Li2CoGe2O6 (Fdd2)

The starting structure is that of Na2ZnSi2O6 (Fdd2), with Zn replaced by Co, Si replaced by Ge, and Na replaced by Li.

VASP relaxed the atoms and the lattice in PBE+U, with PBE PAW potentials (Li_sv, O, Co, Ge_d), a 520 eV cutoff, Gaussian smearing of 0.05 eV, U = 3.32 eV on Co d and 4×4×4 k-points along the computed cell's own vectors. r2SCAN was run once at that geometry, with no U, from the same starting spins. The spins are collinear and spin–orbit coupling is left out, so no moment has an orbital part. An atom's moment is the part within a sphere round it, so the atoms' moments needn't add up to the cell's. In a test, such moments on V to Ni lay typically 0.2 to 0.4 μB from measured ordered moments. In a test, a search of spin orders like the one below ended with antiparallel spins for three in four known antiferromagnets, and with parallel ones for seven in eight ferromagnets.

Computing times, on virtual CPUs of a shared server
Method | k-points | Work | Runs | Total CPU time
PBE+U (VASP) | 4×4×4 | 1 cell of 22 atoms, relaxed | 4 | 75 min
r2SCAN (VASP) | 4×4×4 | 1 cell of 22 atoms, fixed geometry | 1 | 42 min
A total includes any relaxation, mostly from another method's geometry, and further runs for band edges, spin states, other properties or references, whose cells and meshes can differ.

The PBE+U formation energy is against the pure elements, each relaxed by the same method but with no U on Co. It includes the fitted corrections of Wang et al. (2021) that the Materials Project uses: −0.687 eV for each O and −1.638 eV for each Co. In a test on known compounds, such values lay typically 0.05 eV per atom from measured enthalpies, and over 0.18 in one case of ten. It doesn't show whether the crystal is stable against other compounds.

The crystal is orthorhombic, Fdd2 (No. 43), with a = 7.552 Å, b = 19.768 Å, c = 7.477 Å. These and the sites are of the conventional cell, and the computed one has 22 atoms.

Element | Site | Position | Spin moment in PBE+U (μB) | Spin moment in r2SCAN (μB)
Li | 16b | 0.2327, 0.0849, 0.4634 | 0.00 | 0.00
O | 16b | 0.2201, 0.0009, 0.0725 | 0.04 | 0.06
O | 16b | 0.1484, 0.1425, 0.0012 | 0.00 | 0.00
O | 16b | 0.2344, 0.1676, 0.6198 | 0.04 | 0.05
Co | 8a | 0, 0, 0.2098 | 2.69 | 2.64
Ge | 16b | 0.3188, 0.0794, 0.0362 | 0.01 | 0.01

Net spin moment of the 22-atom cell: PBE+U gives 6.00 μB, r2SCAN gives 6.00 μB
Formation energy: PBE+U gives −2.105 eV/atom
Volume: PBE+U gives 12.68 Å³ per atom

In PBE+U the state given has parallel spins, and a gap at the computed k-points. Its spins started with sizes of 4 μB on Co. The crystal was first relaxed from a start with parallel spins, and one other pattern of signs was then tried at that geometry. The first state is the one given. The other had antiparallel spins that cancel, and lay within 1 meV per atom of Co of it, above or below. So small a difference leaves the true order open. The relaxation kept the symmetry of the atoms and their starting spins. Any distortions of under 0.02 Å were then averaged out.